P8TeSe11 (P1)

This crystal was derived from As2S3 (P21/c) by replacing As by P, then replacing 91.7% of the S by Se in an ordered pattern, then replacing S by Te.

How was it computed?
Structure relaxed by r2SCAN+D3(BJ) in the program VASP. Also run on that structure: the hybrid HSE06+D3(BJ) (VASP).

Computing times, on virtual CPUs of a shared Intel Xeon server
Method | k-points | One run
r2SCAN+D3(BJ) (VASP) | 6×2×2 | not given
r2SCAN+D3(BJ) (GPAW) | 6×2×2 | 15 min on 8 CPUs
r2SCAN (VASP) | 6×2×2 | not given
r2SCANh (VASP) | 3×1×1 | not given
HSE06+D3(BJ) (VASP) | 3×1×1 | not given
One run is the wall time to compute the 20-atom cell from scratch, at fixed geometry with those k-points, plus any analysis of its bands, orbitals and charges, which differs between methods.

Spin-orbit coupling is left out of the properties listed below, though the crystal holds Te. The formation energy's elemental references include orthorhombic P.

Where are the atoms?
The crystal is triclinic (P1). Its primitive cell in extended XYZ format, in Å:
20
Lattice="4.4697 0.0679 0.0075 0.1634 10.101 0.0312 -4.3047 -0.0271 11.4647" pbc="T T T"
Se 1.77 2.169 7.135
Se -1.42 7.968 4.385
Se -3.633 7.239 10.061
Se 3.932 2.893 1.407
Se -1.544 6.156 7.588
Se 1.863 4.026 3.942
Se -0.253 1.05 9.683
Se 0.551 9.103 1.814
Se -0.336 1.298 4.665
Se 0.665 8.872 6.827
Se -2.519 3.723 10.364
Te 2.858 6.246 1.072
P -2.321 8.149 8.411
P 2.636 2.033 3.098
P 0.469 3.043 8.811
P -0.036 7.103 2.773
P -0.122 6.907 5.972
P 0.457 3.249 5.563
P -1.689 1.798 11.291
P 1.956 8.392 0.171

What is known of its stability?
At 0 K, the machine-learned potential MACE-MPA-0+D3(BJ) finds no imaginary vibration in a supercell of 80 atoms.

What does the calculation predict?
Property | r2SCAN+D3(BJ) | HSE06+D3(BJ)
Band gap (eV) | 1.77 | 2.34
Formation energy (eV/atom) | −0.040 | n/a
Volume per atom (Å³) | 25.89 | n/a
Harmonic-mean electron mass (m_e) | 1.034 | n/a

In r2SCAN+D3(BJ) the gap is indirect; the valence edge is mainly Se p and Te p; the conduction edge is mainly Se p and P p. Rev-vdW-DF2 in the program VASP disagrees on the harmonic-mean electron mass, giving 0.710 m_e. LMBJ in the program VASP has no result, as it failed a test of convergence.